Relaxed structures: Rb2PbCd2Se4

In Rb2PbCd2Se4, a fraction x of the Rb atoms was replaced by Cs. Every composition used one cell of 9 atoms with 2 of these sites, and the atoms and the lattice relaxed.

Rb2PbCd2Se4 (C2/m), relaxed in PBEsol (VASP):
{"group": "C2/m", "cell": {"a": 16.374, "b": 4.358, "c": 8.126, "beta": 109.19}, "sites": [["Cd", "4i", 0.1694, 0.5, 0.9796], ["Pb", "2a", 0, 0, 0], ["Rb", "4i", 0.1251, 0, 0.5447], ["Se", "4i", 0.0179, 0.5, 0.7478], ["Se", "4i", 0.2066, 0, 0.1857]]}

CsRbPbCd2Se4 (Cm), relaxed in PBEsol (VASP):
{"group": "Cm", "cell": {"a": 16.461, "b": 4.383, "c": 8.242, "beta": 108.84}, "sites": [["Cd", "2a", 0.1694, 0.5, 0.9796], ["Cd", "2a", 0.3313, 0, 0.0239], ["Cs", "2a", 0.372, 0.5, 0.455], ["Pb", "2a", 0.0009, 0, 0.9982], ["Rb", "2a", 0.1239, 0, 0.5451], ["Se", "2a", 0.0203, 0.5, 0.75], ["Se", "2a", 0.204, 0, 0.1803], ["Se", "2a", 0.2942, 0.5, 0.8227], ["Se", "2a", 0.4839, 0, 0.2453]]}

CsRbPbCd2Se4 (Cm), relaxed in r2SCAN (VASP):
{"group": "Cm", "cell": {"a": 16.74, "b": 4.433, "c": 8.371, "beta": 108.94}, "sites": [["Cd", "2a", 0.1698, 0.5, 0.9797], ["Cd", "2a", 0.3313, 0, 0.0228], ["Cs", "2a", 0.3722, 0.5, 0.4581], ["Pb", "2a", 0.0017, 0, 0.9991], ["Rb", "2a", 0.1231, 0, 0.5425], ["Se", "2a", 0.0217, 0.5, 0.7542], ["Se", "2a", 0.2044, 0, 0.1775], ["Se", "2a", 0.2932, 0.5, 0.8248], ["Se", "2a", 0.4826, 0, 0.2412]]}

Cs2PbCd2Se4 (C2/m), relaxed in PBEsol (VASP):
{"group": "C2/m", "cell": {"a": 16.519, "b": 4.406, "c": 8.356, "beta": 108.73}, "sites": [["Cd", "4i", 0.1688, 0.5, 0.9765], ["Cs", "4i", 0.1273, 0, 0.5459], ["Pb", "2a", 0, 0, 0], ["Se", "4i", 0.0178, 0.5, 0.7564], ["Se", "4i", 0.2039, 0, 0.1733]]}

Cs2PbCd2Se4 (C2/m), relaxed in r2SCAN (VASP):
{"group": "C2/m", "cell": {"a": 16.805, "b": 4.459, "c": 8.499, "beta": 108.71}, "sites": [["Cd", "4i", 0.1689, 0.5, 0.9768], ["Cs", "4i", 0.1272, 0, 0.5428], ["Pb", "2a", 0, 0, 0], ["Se", "4i", 0.0195, 0.5, 0.7609], ["Se", "4i", 0.2044, 0, 0.1701]]}
